Relaxed structures: TiGaAl

One point defect at a time was put into TiGaAl: Al vacancy (next to 2 Al, 4 Ga and 6 Ti); Ti vacancy (next to 6 Al, 4 Ga and 2 Ti). The perfect cell has 24 atoms. Its lattice was held, and the atoms relaxed.

A neutral Al vacancy (next to 2 Al, 4 Ga and 6 Ti) in TiGaAl (I41md), 24-atom cell, relaxed in PBEsol (GPAW):
23
Lattice="3.9112 3.9112 0 3.9112 -3.9112 0 1.9556 1.9556 -12.0649" pbc="T T T"
Ti 3.911 1.956 -10.206
Ti 7.822 1.956 -10.207
Ga 5.867 0 -10.002
Ga 5.867 3.911 -9.941
Al 3.917 -0.002 -8.13
Al 7.817 0.002 -8.13
Ti 1.957 1.955 -7.908
Ti 5.866 1.956 -7.908
Al 3.911 -1.956 -5.998
Ga 5.867 0 -6.038
Al 3.911 1.956 -6.012
Ga 5.867 3.911 -6.035
Ti 1.956 1.956 -4.121
Ti 5.866 1.955 -4.121
Ga 3.911 0.067 -3.837
Ga 3.912 3.844 -3.837
Al 3.911 -1.956 -2.081
Ti 1.956 0 -1.899
Ti 5.867 0 -1.901
Ga 3.911 -0.008 -0.064
Ga 7.822 0.008 -0.064
Al 2.026 1.956 -0.053
Al 5.796 1.955 -0.053

A neutral Ti vacancy (next to 6 Al, 4 Ga and 2 Ti) in TiGaAl (I41md), 24-atom cell, relaxed in PBEsol (GPAW):
23
Lattice="3.9112 3.9112 0 3.9112 -3.9112 0 1.9556 1.9556 -12.0649" pbc="T T T"
Ti 3.911 1.956 -10.242
Ti 7.822 1.956 -10.171
Ga 5.867 0 -9.954
Ga 5.867 3.911 -9.949
Al 3.917 0.014 -8.135
Al 3.905 3.898 -8.135
Ti 5.848 -1.965 -7.895
Ti 5.886 1.965 -7.895
Ga 5.867 0 -6.052
Al 3.911 -1.956 -6.009
Ga 1.956 0 -6.011
Al 3.911 1.956 -6.023
Ti 5.865 -1.911 -4.13
Ti 5.868 1.911 -4.13
Ga 3.878 0 -3.877
Ga 3.944 3.911 -3.877
Al 3.911 -1.956 -2.062
Al 3.911 1.956 -2.064
Ti 5.867 0 -1.86
Al 1.955 -1.904 -0.078
Ga 0.024 0.003 -0.079
Ga 3.887 -0.003 -0.079
Al 1.956 1.904 -0.078
